Relaxed structures: Co5Ga4Al

A uniaxial stress strained Co5Ga4Al along [110]. Positive strain is tensile. The atoms and the rest of the lattice relaxed, so that the only stress is the imposed one.

Co5Ga4Al (P4/mmm), relaxed in r2SCAN+rVV10:
{"group": "P4/mmm", "cell": {"a": 2.833, "c": 14.143}, "sites": [["Al", "1d", 0.5, 0.5, 0.5], ["Co", "1a", 0, 0, 0], ["Co", "2g", 0, 0, 0.2005], ["Co", "2g", 0, 0, 0.4003], ["Ga", "2h", 0.5, 0.5, 0.1003], ["Ga", "2h", 0.5, 0.5, 0.301]]}

Co5Ga4Al (P4/mmm), relaxed in HSE06:
{"group": "P4/mmm", "cell": {"a": 2.834, "c": 14.15}, "sites": [["Al", "1d", 0.5, 0.5, 0.5], ["Co", "1a", 0, 0, 0], ["Co", "2g", 0, 0, 0.2007], ["Co", "2g", 0, 0, 0.4013], ["Ga", "2h", 0.5, 0.5, 0.1003], ["Ga", "2h", 0.5, 0.5, 0.3014]]}

Co5Ga4Al (P4/mmm), -1.5% uniaxial strain along [110], relaxed in r2SCAN:
{"group": "Cmmm", "cell": {"a": 3.958, "b": 4.017, "c": 14.319}, "sites": [["Al", "2c", 0, 0.5, 0.5], ["Co", "2a", 0, 0, 0], ["Co", "4k", 0, 0, 0.2007], ["Co", "4k", 0, 0, 0.4007], ["Ga", "4l", 0, 0.5, 0.1003], ["Ga", "4l", 0, 0.5, 0.3014]]}

Co5Ga4Al (P4/mmm), -1.5% uniaxial strain along [110], relaxed in PBEsol:
{"group": "Cmmm", "cell": {"a": 3.953, "b": 4.0, "c": 14.362}, "sites": [["Al", "2c", 0, 0.5, 0.5], ["Co", "2a", 0, 0, 0], ["Co", "4k", 0, 0, 0.2007], ["Co", "4k", 0, 0, 0.4004], ["Ga", "4l", 0, 0.5, 0.1003], ["Ga", "4l", 0, 0.5, 0.3014]]}

Co5Ga4Al (P4/mmm), -1.5% uniaxial strain along [110], relaxed in r2SCAN+rVV10:
{"group": "Cmmm", "cell": {"a": 3.947, "b": 4.004, "c": 14.28}, "sites": [["Al", "2c", 0, 0.5, 0.5], ["Co", "2a", 0, 0, 0], ["Co", "4k", 0, 0, 0.2007], ["Co", "4k", 0, 0, 0.4006], ["Ga", "4l", 0, 0.5, 0.1003], ["Ga", "4l", 0, 0.5, 0.3012]]}

Co5Ga4Al (P4/mmm), -1.5% uniaxial strain along [110], relaxed in HSE06:
{"group": "Cmmm", "cell": {"a": 3.947, "b": 4.016, "c": 14.243}, "sites": [["Al", "2c", 0, 0.5, 0.5], ["Co", "2a", 0, 0, 0], ["Co", "4k", 0, 0, 0.2008], ["Co", "4k", 0, 0, 0.4015], ["Ga", "4l", 0, 0.5, 0.1004], ["Ga", "4l", 0, 0.5, 0.3015]]}

Co5Ga4Al (P4/mmm), -0.75% uniaxial strain along [110], relaxed in r2SCAN:
{"group": "Cmmm", "cell": {"a": 3.988, "b": 4.018, "c": 14.246}, "sites": [["Al", "2c", 0, 0.5, 0.5], ["Co", "2a", 0, 0, 0], ["Co", "4k", 0, 0, 0.2006], ["Co", "4k", 0, 0, 0.4006], ["Ga", "4l", 0, 0.5, 0.1003], ["Ga", "4l", 0, 0.5, 0.3013]]}

Co5Ga4Al (P4/mmm), -0.75% uniaxial strain along [110], relaxed in PBEsol:
{"group": "Cmmm", "cell": {"a": 3.983, "b": 4.009, "c": 14.254}, "sites": [["Al", "2c", 0, 0.5, 0.5], ["Co", "2a", 0, 0, 0], ["Co", "4k", 0, 0, 0.2006], ["Co", "4k", 0, 0, 0.4002], ["Ga", "4l", 0, 0.5, 0.1003], ["Ga", "4l", 0, 0.5, 0.3012]]}

Co5Ga4Al (P4/mmm), -0.75% uniaxial strain along [110], relaxed in r2SCAN+rVV10:
{"group": "Cmmm", "cell": {"a": 3.977, "b": 4.006, "c": 14.205}, "sites": [["Al", "2c", 0, 0.5, 0.5], ["Co", "2a", 0, 0, 0], ["Co", "4k", 0, 0, 0.2006], ["Co", "4k", 0, 0, 0.4004], ["Ga", "4l", 0, 0.5, 0.1003], ["Ga", "4l", 0, 0.5, 0.3011]]}

Co5Ga4Al (P4/mmm), -0.75% uniaxial strain along [110], relaxed in HSE06:
{"group": "Cmmm", "cell": {"a": 3.977, "b": 4.012, "c": 14.196}, "sites": [["Al", "2c", 0, 0.5, 0.5], ["Co", "2a", 0, 0, 0], ["Co", "4k", 0, 0, 0.2007], ["Co", "4k", 0, 0, 0.4014], ["Ga", "4l", 0, 0.5, 0.1003], ["Ga", "4l", 0, 0.5, 0.3014]]}

Co5Ga4Al (P4/mmm), +0.75% uniaxial strain along [110], relaxed in r2SCAN:
{"group": "Cmmm", "cell": {"a": 4.018, "b": 4.048, "c": 14.132}, "sites": [["Al", "2c", 0, 0.5, 0.5], ["Co", "2a", 0, 0, 0], ["Co", "4k", 0, 0, 0.2005], ["Co", "4k", 0, 0, 0.4004], ["Ga", "4l", 0, 0.5, 0.1003], ["Ga", "4l", 0, 0.5, 0.3011]]}

Co5Ga4Al (P4/mmm), +0.75% uniaxial strain along [110], relaxed in PBEsol:
{"group": "Cmmm", "cell": {"a": 4.014, "b": 4.043, "c": 14.102}, "sites": [["Al", "2c", 0, 0.5, 0.5], ["Co", "2a", 0, 0, 0], ["Co", "4k", 0, 0, 0.2004], ["Co", "4k", 0, 0, 0.4], ["Ga", "4l", 0, 0.5, 0.1002], ["Ga", "4l", 0, 0.5, 0.3011]]}

Co5Ga4Al (P4/mmm), +0.75% uniaxial strain along [110], relaxed in r2SCAN+rVV10:
{"group": "Cmmm", "cell": {"a": 4.007, "b": 4.037, "c": 14.088}, "sites": [["Al", "2c", 0, 0.5, 0.5], ["Co", "2a", 0, 0, 0], ["Co", "4k", 0, 0, 0.2004], ["Co", "4k", 0, 0, 0.4002], ["Ga", "4l", 0, 0.5, 0.1002], ["Ga", "4l", 0, 0.5, 0.301]]}

Co5Ga4Al (P4/mmm), +0.75% uniaxial strain along [110], relaxed in HSE06:
{"group": "Cmmm", "cell": {"a": 4.002, "b": 4.037, "c": 14.122}, "sites": [["Al", "2c", 0, 0.5, 0.5], ["Co", "2a", 0, 0, 0], ["Co", "4k", 0, 0, 0.2007], ["Co", "4k", 0, 0, 0.4013], ["Ga", "4l", 0, 0.5, 0.1003], ["Ga", "4l", 0, 0.5, 0.3014]]}

Co5Ga4Al (P4/mmm), +1.5% uniaxial strain along [110], relaxed in r2SCAN:
{"group": "Cmmm", "cell": {"a": 4.016, "b": 4.078, "c": 14.085}, "sites": [["Al", "2c", 0, 0.5, 0.5], ["Co", "2a", 0, 0, 0], ["Co", "4k", 0, 0, 0.2004], ["Co", "4k", 0, 0, 0.4003], ["Ga", "4l", 0, 0.5, 0.1003], ["Ga", "4l", 0, 0.5, 0.301]]}

Co5Ga4Al (P4/mmm), +1.5% uniaxial strain along [110], relaxed in PBEsol:
{"group": "Cmmm", "cell": {"a": 4.015, "b": 4.073, "c": 14.047}, "sites": [["Al", "2c", 0, 0.5, 0.5], ["Co", "2a", 0, 0, 0], ["Co", "4k", 0, 0, 0.2003], ["Co", "4k", 0, 0, 0.3999], ["Ga", "4l", 0, 0.5, 0.1002], ["Ga", "4l", 0, 0.5, 0.301]]}

Co5Ga4Al (P4/mmm), +1.5% uniaxial strain along [110], relaxed in r2SCAN+rVV10:
{"group": "Cmmm", "cell": {"a": 4.006, "b": 4.067, "c": 14.039}, "sites": [["Al", "2c", 0, 0.5, 0.5], ["Co", "2a", 0, 0, 0], ["Co", "4k", 0, 0, 0.2003], ["Co", "4k", 0, 0, 0.4001], ["Ga", "4l", 0, 0.5, 0.1002], ["Ga", "4l", 0, 0.5, 0.3009]]}

Co5Ga4Al (P4/mmm), +1.5% uniaxial strain along [110], relaxed in HSE06:
{"group": "Cmmm", "cell": {"a": 3.997, "b": 4.067, "c": 14.089}, "sites": [["Al", "2c", 0, 0.5, 0.5], ["Co", "2a", 0, 0, 0], ["Co", "4k", 0, 0, 0.2006], ["Co", "4k", 0, 0, 0.4012], ["Ga", "4l", 0, 0.5, 0.1003], ["Ga", "4l", 0, 0.5, 0.3013]]}

Co5Ga4Al (P4/mmm), +1.5% uniaxial strain along [110], other dimensions held, relaxed in r2SCAN:
{"group": "Cmmm", "cell": {"a": 4.018, "b": 4.078, "c": 14.188}, "sites": [["Al", "2c", 0, 0.5, 0.5], ["Co", "2a", 0, 0, 0], ["Co", "4k", 0, 0, 0.2005], ["Co", "4k", 0, 0, 0.4003], ["Ga", "4l", 0, 0.5, 0.1003], ["Ga", "4l", 0, 0.5, 0.3011]]}

Co5Ga4Al (P4/mmm), +1.5% uniaxial strain along [110], other dimensions held, relaxed in PBEsol:
{"group": "Cmmm", "cell": {"a": 4.013, "b": 4.073, "c": 14.168}, "sites": [["Al", "2c", 0, 0.5, 0.5], ["Co", "2a", 0, 0, 0], ["Co", "4k", 0, 0, 0.2004], ["Co", "4k", 0, 0, 0.4], ["Ga", "4l", 0, 0.5, 0.1002], ["Ga", "4l", 0, 0.5, 0.3011]]}

Co5Ga4Al (P4/mmm), +1.5% uniaxial strain along [110], other dimensions held, relaxed in r2SCAN+rVV10:
{"group": "Cmmm", "cell": {"a": 4.007, "b": 4.067, "c": 14.141}, "sites": [["Al", "2c", 0, 0.5, 0.5], ["Co", "2a", 0, 0, 0], ["Co", "4k", 0, 0, 0.2004], ["Co", "4k", 0, 0, 0.4002], ["Ga", "4l", 0, 0.5, 0.1002], ["Ga", "4l", 0, 0.5, 0.301]]}

Co5Ga4Al (P4/mmm), +1.5% uniaxial strain along [110], other dimensions held, relaxed in HSE06:
{"group": "Cmmm", "cell": {"a": 4.007, "b": 4.067, "c": 14.159}, "sites": [["Al", "2c", 0, 0.5, 0.5], ["Co", "2a", 0, 0, 0], ["Co", "4k", 0, 0, 0.2006], ["Co", "4k", 0, 0, 0.4012], ["Ga", "4l", 0, 0.5, 0.1003], ["Ga", "4l", 0, 0.5, 0.3014]]}
